Crystal record: Cd5MgS4Te2 (Pmm2)

This crystal was modelled from Cd5ZnS4Se2 (Pmm2; itself made from CdS by substitution) by replacing Zn by Mg, then replacing Se by Te.

Our DFT code relaxed the cell in r2SCAN, with our DFT code's soft PAW datasets, plane waves to 500 eV, Gaussian smearing of 0.02 eV. That geometry also served for the hybrid HSE06 (VASP). A copy was also relaxed with PBEsol (our DFT code).

Computing times, on virtual CPUs of a shared AMD EPYC server
Method | k-points | One run
r2SCAN (our DFT code) | 6×2×4 | 1.9 min on 1 CPU
PBEsol (our DFT code) | 6×2×4 | 70 s on 1 CPU
r2SCAN+D3(BJ)-ATM (our DFT code) | 6×2×4 | 61 s on 1 CPU
TASK (GPAW) | 6×2×4 | not given
HSE06 (VASP) | 3×1×2 | not given
One run is the wall time to compute the 12-atom cell from scratch, at fixed geometry with those k-points, plus any analysis of its bands, orbitals and charges, which differs between methods.

Spin-orbit coupling is left out of the properties listed below, though the crystal holds Te. The formation energy's elemental references include the S8 molecule.

Property | r2SCAN | HSE06 | PBEsol
Band gap (eV) | 1.15 | 1.59 | 0.66
Formation energy (eV/atom) | −0.819 | n/a | −0.628
Volume per atom (Å³) | 27.99 | n/a | 27.27
Bulk modulus (GPa) | n/a | n/a | 52
Harmonic-mean electron mass (m_e) | 0.151 | n/a | 0.108
Harmonic-mean hole mass (m_e) | 0.36 | n/a | 0.26

In r2SCAN the gap is direct; the valence edge is mainly Te p. TASK in the program GPAW disagrees on the band gap, giving 2.09 eV.

At 0 K, r2SCAN finds no imaginary vibration at the zone centre.

The crystal is orthorhombic (Pmm2). Its primitive cell in fractional coordinates:
a, b, c = 4.306, 12.945, 6.025 Å; α, β, γ = 90°, 90°, 90°
S 0.5 0.8435 0.2519
S 0 0 0.7498
S 0.5 0.1565 0.2519
S 0.5 0.5 0.2344
Mg 0 0.5 0.0326
Te 0 0.6694 0.754
Te 0 0.3306 0.754
Cd 0 0.1521 0.0174
Cd 0.5 0.3299 0.4599
Cd 0.5 0.6701 0.4599
Cd 0 0.8479 0.0174
Cd 0.5 0 0.5167

Mg has 2 S at 2.47 and 2 Te at 2.76 Å.